Relaxed structures: Au4Zn2Al

Biaxial strain was applied to Au4Zn2Al in the (001) plane. Positive strain is tensile. The atoms and the rest of the lattice relaxed, so that the only stress is the imposed one.

Au4Zn2Al (I4/mmm), relaxed in PBEsol (VASP):
{"group": "I4/mmm", "cell": {"a": 5.976, "c": 6.564}, "sites": [["Al", "2a", 0, 0, 0], ["Au", "8f", 0.25, 0.25, 0.25], ["Zn", "4c", 0, 0.5, 0]]}

Au4Zn2Al (I4/mmm), relaxed in AM05 (SIESTA) (doubtful: it relaxed to a cell whose proportions differ from the given one's by over 8%):
{"group": "I4/mmm", "cell": {"a": 6.197, "c": 6.016}, "sites": [["Al", "2a", 0, 0, 0], ["Au", "8f", 0.25, 0.25, 0.25], ["Zn", "4c", 0, 0.5, 0]]}

Au4Zn2Al (I4/mmm), +0.8% biaxial strain in the (001) plane, relaxed in r2SCAN (VASP):
{"group": "I4/mmm", "cell": {"a": 6.056, "c": 6.53}, "sites": [["Al", "2a", 0, 0, 0], ["Au", "8f", 0.25, 0.25, 0.25], ["Zn", "4c", 0, 0.5, 0]]}

Au4Zn2Al (I4/mmm), +0.8% biaxial strain in the (001) plane, relaxed in PBEsol (VASP):
{"group": "I4/mmm", "cell": {"a": 6.024, "c": 6.47}, "sites": [["Al", "2a", 0, 0, 0], ["Au", "8f", 0.25, 0.25, 0.25], ["Zn", "4c", 0, 0.5, 0]]}

Au4Zn2Al (I4/mmm), +0.8% biaxial strain in the (001) plane, relaxed in AM05 (SIESTA) (doubtful: it relaxed to a cell whose proportions differ from the given one's by over 8%):
{"group": "I4/mmm", "cell": {"a": 6.246, "c": 5.944}, "sites": [["Al", "2a", 0, 0, 0], ["Au", "8f", 0.25, 0.25, 0.25], ["Zn", "4c", 0, 0.5, 0]]}

Au4Zn2Al (I4/mmm), +1.6% biaxial strain in the (001) plane, relaxed in r2SCAN (VASP):
{"group": "I4/mmm", "cell": {"a": 6.104, "c": 6.44}, "sites": [["Al", "2a", 0, 0, 0], ["Au", "8f", 0.25, 0.25, 0.25], ["Zn", "4c", 0, 0.5, 0]]}

Au4Zn2Al (I4/mmm), +1.6% biaxial strain in the (001) plane, relaxed in PBEsol (VASP):
{"group": "I4/mmm", "cell": {"a": 6.072, "c": 6.374}, "sites": [["Al", "2a", 0, 0, 0], ["Au", "8f", 0.25, 0.25, 0.25], ["Zn", "4c", 0, 0.5, 0]]}

Au4Zn2Al (I4/mmm), +1.6% biaxial strain in the (001) plane, relaxed in AM05 (SIESTA) (doubtful: it relaxed to a cell whose proportions differ from the given one's by over 8%):
{"group": "I4/mmm", "cell": {"a": 6.296, "c": 5.874}, "sites": [["Al", "2a", 0, 0, 0], ["Au", "8f", 0.25, 0.25, 0.25], ["Zn", "4c", 0, 0.5, 0]]}

Au4Zn2Al (I4/mmm), +2.4% biaxial strain in the (001) plane, relaxed in r2SCAN (VASP):
{"group": "I4/mmm", "cell": {"a": 6.152, "c": 6.343}, "sites": [["Al", "2a", 0, 0, 0], ["Au", "8f", 0.25, 0.25, 0.25], ["Zn", "4c", 0, 0.5, 0]]}

Au4Zn2Al (I4/mmm), +2.4% biaxial strain in the (001) plane, relaxed in PBEsol (VASP):
{"group": "I4/mmm", "cell": {"a": 6.12, "c": 6.264}, "sites": [["Al", "2a", 0, 0, 0], ["Au", "8f", 0.25, 0.25, 0.25], ["Zn", "4c", 0, 0.5, 0]]}

Au4Zn2Al (I4/mmm), +2.4% biaxial strain in the (001) plane, relaxed in AM05 (SIESTA) (doubtful: it relaxed to a cell whose proportions differ from the given one's by over 8%):
{"group": "I4/mmm", "cell": {"a": 6.345, "c": 5.815}, "sites": [["Al", "2a", 0, 0, 0], ["Au", "8f", 0.25, 0.25, 0.25], ["Zn", "4c", 0, 0.5, 0]]}

Au4Zn2Al (I4/mmm), +2.4% biaxial strain in the (001) plane, other dimensions held, relaxed in r2SCAN (VASP):
{"group": "I4/mmm", "cell": {"a": 6.152, "c": 6.621}, "sites": [["Al", "2a", 0, 0, 0], ["Au", "8f", 0.25, 0.25, 0.25], ["Zn", "4c", 0, 0.5, 0]]}

Au4Zn2Al (I4/mmm), +2.4% biaxial strain in the (001) plane, other dimensions held, relaxed in PBEsol (VASP):
{"group": "I4/mmm", "cell": {"a": 6.12, "c": 6.564}, "sites": [["Al", "2a", 0, 0, 0], ["Au", "8f", 0.25, 0.25, 0.25], ["Zn", "4c", 0, 0.5, 0]]}

Au4Zn2Al (I4/mmm), +2.4% biaxial strain in the (001) plane, other dimensions held, relaxed in AM05 (SIESTA) (doubtful: it relaxed to a cell whose proportions differ from the given one's by over 8%):
{"group": "I4/mmm", "cell": {"a": 6.345, "c": 6.018}, "sites": [["Al", "2a", 0, 0, 0], ["Au", "8f", 0.25, 0.25, 0.25], ["Zn", "4c", 0, 0.5, 0]]}
